Relaxed structures: LiC2S2

In LiC2S2, every Li atom was replaced by Na or K. Each began in the structure of LiC2S2, and the atoms and the lattice relaxed within its symmetry.

LiC2S2 (C2/m), relaxed in r2SCAN (our DFT code):
{"group": "C2/m", "cell": {"a": 7.337, "b": 10.851, "c": 4.744, "beta": 99.56}, "sites": [["C", "4h", 0, 0.4053, 0.5], ["C", "4i", 0.1019, 0.5, 0.6769], ["Li", "4g", 0, 0.1785, 0], ["S", "4h", 0, 0.2526, 0.5], ["S", "4i", 0.2306, 0, 0.0416]]}

LiC2S2 (C2/m), relaxed in PBEsol (our DFT code):
{"group": "C2/m", "cell": {"a": 7.116, "b": 10.761, "c": 4.761, "beta": 99.32}, "sites": [["C", "4h", 0, 0.4044, 0.5], ["C", "4i", 0.1014, 0.5, 0.6804], ["Li", "4g", 0, 0.1814, 0], ["S", "4h", 0, 0.2503, 0.5], ["S", "4i", 0.2304, 0, 0.0337]]}

LiC2S2 (C2/m), relaxed in LDA (GPAW):
{"group": "C2/m", "cell": {"a": 6.856, "b": 10.284, "c": 4.742, "beta": 96.57}, "sites": [["C", "4h", 0, 0.4004, 0.5], ["C", "4i", 0.0992, 0.5, 0.6782], ["Li", "4g", 0, 0.1839, 0], ["S", "4h", 0, 0.2402, 0.5], ["S", "4i", 0.237, 0, 0.0375]]}

LiC2S2 (C2/m), relaxed in MS0 (VASP):
{"group": "C2/m", "cell": {"a": 7.467, "b": 11.035, "c": 4.586, "beta": 99.74}, "sites": [["C", "4h", 0, 0.4073, 0.5], ["C", "4i", 0.1048, 0.5, 0.6754], ["Li", "4g", 0, 0.1748, 0], ["S", "4h", 0, 0.2574, 0.5], ["S", "4i", 0.2216, 0, 0.0477]]}

LiC2S2 (C2/m), relaxed in r2SCAN+D3(BJ) (our DFT code):
{"group": "C2/m", "cell": {"a": 7.206, "b": 10.602, "c": 4.749, "beta": 98.31}, "sites": [["C", "4h", 0, 0.4029, 0.5], ["C", "4i", 0.1009, 0.5, 0.6768], ["Li", "4g", 0, 0.1794, 0], ["S", "4h", 0, 0.2469, 0.5], ["S", "4i", 0.2344, 0, 0.041]]}

LiC2S2 (C2/m), relaxed in optB88-vdW (CP2K):
{"group": "C2/m", "cell": {"a": 7.186, "b": 10.417, "c": 4.883, "beta": 98.79}, "sites": [["C", "4h", 0, 0.4006, 0.5], ["C", "4i", 0.099, 0.5, 0.6776], ["Li", "4g", 0, 0.1849, 0], ["S", "4h", 0, 0.2399, 0.5], ["S", "4i", 0.2397, 0, 0.0349]]}

NaC2S2 (C2/m), relaxed in r2SCAN (our DFT code):
{"group": "C2/m", "cell": {"a": 7.296, "b": 12.585, "c": 5.337, "beta": 124.63}, "sites": [["C", "4h", 0, 0.4189, 0.5], ["C", "4i", 0.1163, 0.5, 0.7341], ["Na", "4g", 0, 0.1916, 0], ["S", "4h", 0, 0.2867, 0.5], ["S", "4i", 0.1938, 0, 0.8943]]}

NaC2S2 (C2/m), relaxed in PBEsol (our DFT code):
{"group": "C2/m", "cell": {"a": 7.222, "b": 12.436, "c": 5.372, "beta": 124.6}, "sites": [["C", "4h", 0, 0.4178, 0.5], ["C", "4i", 0.1164, 0.5, 0.7332], ["Na", "4g", 0, 0.1945, 0], ["S", "4h", 0, 0.2838, 0.5], ["S", "4i", 0.1926, 0, 0.897]]}

NaC2S2 (C2/m), relaxed in LDA (GPAW):
{"group": "C2/m", "cell": {"a": 6.855, "b": 12.298, "c": 5.125, "beta": 123.89}, "sites": [["C", "4h", 0, 0.4174, 0.5], ["C", "4i", 0.1165, 0.5, 0.7417], ["Na", "4g", 0, 0.1896, 0], ["S", "4h", 0, 0.2826, 0.5], ["S", "4i", 0.1904, 0, 0.8746]]}

KC2S2 (I4/mmm), relaxed in PBEsol (our DFT code):
{"group": "I4/mmm", "cell": {"a": 7.816, "c": 7.879}, "sites": [["C", "8h", 0.0933, 0.0933, 0], ["K", "4d", 0, 0.5, 0.25], ["S", "8h", 0.2435, 0.2435, 0]]}

KC2S2 (I4/mmm), relaxed in LDA (GPAW):
{"group": "I4/mmm", "cell": {"a": 7.573, "c": 7.449}, "sites": [["C", "8h", 0.0958, 0.0958, 0], ["K", "4d", 0, 0.5, 0.25], ["S", "8h", 0.25, 0.25, 0.5]]}

KC2S2 (I4/mmm), relaxed in MS0 (VASP):
{"group": "I4/mmm", "cell": {"a": 7.898, "c": 8.081}, "sites": [["C", "8h", 0.0918, 0.0918, 0.5], ["K", "4d", 0, 0.5, 0.25], ["S", "8h", 0.2399, 0.2399, 0.5]]}

KC2S2 (I4/mmm), relaxed in r2SCAN+D3(BJ) (our DFT code):
{"group": "I4/mmm", "cell": {"a": 7.753, "c": 7.846}, "sites": [["C", "8h", 0.094, 0.094, 0], ["K", "4d", 0, 0.5, 0.25], ["S", "8h", 0.2451, 0.2451, 0]]}

KC2S2 (I4/mmm), relaxed in optB88-vdW (CP2K):
{"group": "I4/mmm", "cell": {"a": 7.744, "c": 7.835}, "sites": [["C", "8h", 0.0948, 0.0948, 0.5], ["K", "4d", 0, 0.5, 0.25], ["S", "8h", 0.248, 0.248, 0.5]]}
